Computed properties of YGaAlN3 (P21)

The starting structure is that of YGa2N3 (Cmc2_1), with 1/2 of the Ga replaced by Al in one ordered arrangement.

How was it computed?
Structure relaxed by PBE in the program Quantum ESPRESSO. Also run on that structure: the hybrid HSE06@PBE (GPAW). Relaxed separately: the machine-learned potential SevenNet-0.

Computing times, on virtual CPUs of a shared server
Method | k-points | One run
PBE (Quantum ESPRESSO) | 5×5×5 | 2.4 min on 6 CPUs
HSE06@PBE (GPAW) | 3×3×3 | not given
SevenNet-0 | n/a | under 1 s on 1 CPU
One run is the wall time to compute the 12-atom cell from scratch, at fixed geometry with those k-points, plus any analysis of its bands, orbitals and charges, which differs between methods.

Where are the atoms?
{"space_group": "P21 (No. 4)", "abc_angstrom": [5.858, 5.225, 5.91], "angles": [90, 119.69, 90], "sites": [["N", "2a", 0.3387, 0.3515, 0.3842], ["N", "2a", 0.0534, 0.8638, 0.3768], ["N", "2a", 0.3041, 0.9244, 0.0099], ["Al", "2a", 0.3425, 0.9903, 0.3499], ["Ga", "2a", 0.0095, 0.4893, 0.3471], ["Y", "2a", 0.3108, 0.4686, 0.0014]]}

Y has 4 N at 2.26 to 2.38 Å; Al has 4 N at 1.89 to 1.94 Å; Ga has 4 N at 1.96 to 2.03 Å.

What does the calculation predict?
Property | Method and value
Band gap (eV) | PBE gives 2.49, HSE06@PBE gives 3.79
Formation energy (eV/atom) | PBE gives −1.094, SevenNet-0 gives −1.137
Volume per atom (Å³) | PBE gives 13.10, SevenNet-0 gives 13.09
Bulk modulus (GPa) | SevenNet-0 gives 148
Harmonic-mean electron mass (m_e) | PBE gives 0.688
Harmonic-mean hole mass (m_e) | PBE gives 1.36
Highest TO phonon at Γ (cm⁻¹) | PBE gives 691, SevenNet-0 gives 688

In PBE the gap is indirect; the valence edge is mainly N p; the conduction edge is mainly Y d.

What is known of its stability?
At 0 K, PBE finds no imaginary vibration at the zone centre.